Relaxed structures: WTiS3Se

In WTiS3Se, every Ti atom was replaced by Zr or Hf. Each began in the structure of WTiS3Se, and the atoms and the lattice relaxed within its symmetry.

WHfS3Se (P3m1), held on the lattice of WTiS3Se, relaxed in rev-vdW-DF2 (VASP):
{"group": "P3m1", "cell": {"a": 3.315, "c": 11.943}, "sites": [["Hf", "1c", "2/3", "1/3", 0.1225], ["S", "1a", 0, 0, 0.9898], ["S", "1b", "1/3", "2/3", 0.2555], ["S", "1c", "2/3", "1/3", 0.7584], ["Se", "1a", 0, 0, 0.4901], ["W", "1b", "1/3", "2/3", 0.6337]]}
